Relaxed structures: RhCo

A uniaxial stress strained RhCo along [1-100]. Positive strain is tensile. Indices refer to the conventional cell of the ordered crystal (R-3m). On the cubic axes of the simpler crystal in which Co and Rh aren't told apart, [1-100] is of the type <211>. The atoms and the rest of the lattice relaxed, so that the only stress is the imposed one.

RhCo (R-3m), -1% uniaxial strain along [1-100], spin-polarized, relaxed in PBEsol (VASP):
{"group": "C2/m", "cell": {"a": 4.465, "b": 2.613, "c": 4.417, "beta": 109.36}, "sites": [["Co", "2a", 0, 0, 0], ["Rh", "2d", 0, 0.5, 0.5]]}

RhCo (R-3m), +1% uniaxial strain along [1-100], spin-polarized, relaxed in PBEsol (VASP):
{"group": "C2/m", "cell": {"a": 4.555, "b": 2.595, "c": 4.431, "beta": 110.36}, "sites": [["Co", "2a", 0, 0, 0], ["Rh", "2d", 0, 0.5, 0.5]]}

RhCo (R-3m), +2% uniaxial strain along [1-100], spin-polarized, relaxed in PBEsol (VASP):
{"group": "C2/m", "cell": {"a": 4.6, "b": 2.587, "c": 4.436, "beta": 110.83}, "sites": [["Co", "2a", 0, 0, 0], ["Rh", "2d", 0, 0.5, 0.5]]}

RhCo (R-3m), +2% uniaxial strain along [1-100], other dimensions held, spin-polarized, relaxed in PBEsol (VASP):
{"group": "C2/m", "cell": {"a": 4.6, "b": 2.604, "c": 4.434, "beta": 110.23}, "sites": [["Co", "2a", 0, 0, 0], ["Rh", "2d", 0, 0.5, 0.5]]}
